Relaxed structures: Ba3In2O6

A uniaxial stress strained Ba3In2O6 along [100]. Positive strain is tensile. The atoms and the rest of the lattice relaxed, so that the only stress is the imposed one.

Ba3In2O6 (I4/mmm), -1.5% uniaxial strain along [100], relaxed in r2SCAN (VASP):
{"group": "Immm", "cell": {"a": 4.144, "b": 4.249, "c": 21.707}, "sites": [["Ba", "2b", 0, 0.5, 0.5], ["Ba", "4j", 0, 0.5, 0.3167], ["In", "4j", 0, 0.5, 0.1024], ["O", "4i", 0, 0, 0.0862], ["O", "4i", 0, 0, 0.4186], ["O", "4j", 0, 0.5, 0.1986]]}

Ba3In2O6 (I4/mmm), -1.5% uniaxial strain along [100], relaxed in PBEsol (VASP):
{"group": "Immm", "cell": {"a": 4.125, "b": 4.232, "c": 21.476}, "sites": [["Ba", "2b", 0, 0.5, 0.5], ["Ba", "4j", 0, 0.5, 0.317], ["In", "4j", 0, 0.5, 0.1026], ["O", "4i", 0, 0, 0.0861], ["O", "4i", 0, 0, 0.4192], ["O", "4j", 0, 0.5, 0.1995]]}

Ba3In2O6 (I4/mmm), -0.75% uniaxial strain along [100], relaxed in r2SCAN (VASP):
{"group": "Immm", "cell": {"a": 4.175, "b": 4.229, "c": 21.676}, "sites": [["Ba", "2a", 0, 0, 0], ["Ba", "4i", 0, 0, 0.1832], ["In", "4i", 0, 0, 0.3976], ["O", "4i", 0, 0, 0.3014], ["O", "4j", 0, 0.5, 0.0826], ["O", "4j", 0, 0.5, 0.415]]}

Ba3In2O6 (I4/mmm), -0.75% uniaxial strain along [100], relaxed in PBEsol (VASP):
{"group": "Immm", "cell": {"a": 4.157, "b": 4.21, "c": 21.444}, "sites": [["Ba", "2b", 0, 0.5, 0.5], ["Ba", "4j", 0, 0.5, 0.3171], ["In", "4j", 0, 0.5, 0.1025], ["O", "4i", 0, 0, 0.0848], ["O", "4i", 0, 0, 0.4178], ["O", "4j", 0, 0.5, 0.1996]]}

Ba3In2O6 (I4/mmm), +0.75% uniaxial strain along [100], relaxed in r2SCAN (VASP):
{"group": "Immm", "cell": {"a": 4.185, "b": 4.239, "c": 21.638}, "sites": [["Ba", "2a", 0, 0, 0], ["Ba", "4i", 0, 0, 0.1832], ["In", "4i", 0, 0, 0.3977], ["O", "4i", 0, 0, 0.3014], ["O", "4j", 0, 0.5, 0.0827], ["O", "4j", 0, 0.5, 0.4149]]}

Ba3In2O6 (I4/mmm), +0.75% uniaxial strain along [100], relaxed in PBEsol (VASP):
{"group": "Immm", "cell": {"a": 4.165, "b": 4.22, "c": 21.408}, "sites": [["Ba", "2a", 0, 0, 0], ["Ba", "4i", 0, 0, 0.1828], ["In", "4i", 0, 0, 0.3976], ["O", "4i", 0, 0, 0.3004], ["O", "4j", 0, 0.5, 0.0822], ["O", "4j", 0, 0.5, 0.4152]]}

Ba3In2O6 (I4/mmm), +1.5% uniaxial strain along [100], relaxed in r2SCAN (VASP):
{"group": "Immm", "cell": {"a": 4.163, "b": 4.27, "c": 21.63}, "sites": [["Ba", "2a", 0, 0, 0], ["Ba", "4i", 0, 0, 0.1832], ["In", "4i", 0, 0, 0.3977], ["O", "4i", 0, 0, 0.3014], ["O", "4j", 0, 0.5, 0.0815], ["O", "4j", 0, 0.5, 0.4138]]}

Ba3In2O6 (I4/mmm), +1.5% uniaxial strain along [100], relaxed in PBEsol (VASP):
{"group": "Immm", "cell": {"a": 4.142, "b": 4.251, "c": 21.403}, "sites": [["Ba", "2b", 0, 0.5, 0.5], ["Ba", "4j", 0, 0.5, 0.3171], ["In", "4j", 0, 0.5, 0.1024], ["O", "4i", 0, 0, 0.0861], ["O", "4i", 0, 0, 0.4191], ["O", "4j", 0, 0.5, 0.1996]]}

Ba3In2O6 (I4/mmm), +1.5% uniaxial strain along [100], other dimensions held, relaxed in r2SCAN (VASP):
{"group": "Immm", "cell": {"a": 4.207, "b": 4.27, "c": 21.654}, "sites": [["Ba", "2a", 0, 0, 0], ["Ba", "4i", 0, 0, 0.183], ["In", "4i", 0, 0, 0.3977], ["O", "4i", 0, 0, 0.3015], ["O", "4j", 0, 0.5, 0.0828], ["O", "4j", 0, 0.5, 0.4146]]}

Ba3In2O6 (I4/mmm), +1.5% uniaxial strain along [100], other dimensions held, relaxed in PBEsol (VASP):
{"group": "Immm", "cell": {"a": 4.188, "b": 4.251, "c": 21.421}, "sites": [["Ba", "2b", 0, 0.5, 0.5], ["Ba", "4j", 0, 0.5, 0.3172], ["In", "4j", 0, 0.5, 0.1024], ["O", "4i", 0, 0, 0.0851], ["O", "4i", 0, 0, 0.4177], ["O", "4j", 0, 0.5, 0.1995]]}
